Relaxed structures: Ti4Si3Ge

Shear strain was applied to Ti4Si3Ge between [010] and [001]. The strain is the decrease of the right angle between them, in hundredths of a radian. Indices refer to the conventional cell of the ordered crystal (Cmmm). Only the atoms relaxed in the strained cells.

Ti4Si3Ge (Cmmm), +1.2% shear strain between [010] and [001], relaxed in LDA (GPAW):
{"group": "C2/m", "cell": {"a": 8.405, "b": 7.191, "c": 3.745, "beta": 90.69}, "sites": [["Ge", "2d", 0, 0.5, 0.5], ["Si", "2c", 0, 0, 0.5], ["Si", "4f", 0.25, 0.25, 0.5], ["Ti", "4g", 0, 0.2427, 0], ["Ti", "4i", 0.2486, 0.5, 0.0001]]}

Ti4Si3Ge (Cmmm), +2.4% shear strain between [010] and [001], relaxed in LDA (GPAW):
{"group": "C2/m", "cell": {"a": 8.405, "b": 7.191, "c": 3.745, "beta": 91.38}, "sites": [["Ge", "2d", 0, 0.5, 0.5], ["Si", "2c", 0, 0, 0.5], ["Si", "4f", 0.25, 0.25, 0.5], ["Ti", "4g", 0, 0.2429, 0], ["Ti", "4i", 0.2488, 0.5, 0.0003]]}

Ti4Si3Ge (Cmmm), +3.6% shear strain between [010] and [001], relaxed in LDA (GPAW):
{"group": "C2/m", "cell": {"a": 8.406, "b": 7.191, "c": 3.745, "beta": 92.06}, "sites": [["Ge", "2d", 0, 0.5, 0.5], ["Si", "2c", 0, 0, 0.5], ["Si", "4f", 0.25, 0.25, 0.5], ["Ti", "4g", 0, 0.2433, 0], ["Ti", "4i", 0.2491, 0.5, 0.0004]]}
